Relaxed structures: PtSO4

In PtSO4, every S atom was replaced by Se or Te. Each began in the structure of PtSO4, and the atoms and the lattice relaxed within its symmetry.

PtSeO4 (I-4), relaxed in PBEsol (Quantum ESPRESSO) (doubtful: two programs disagree under PBEsol):
{"group": "I-4", "cell": {"a": 6.144, "c": 4.274}, "sites": [["O", "8g", 0.1012, 0.3059, 0.9956], ["Pt", "2a", 0, 0, 0], ["Se", "2d", 0, 0.5, 0.75]]}
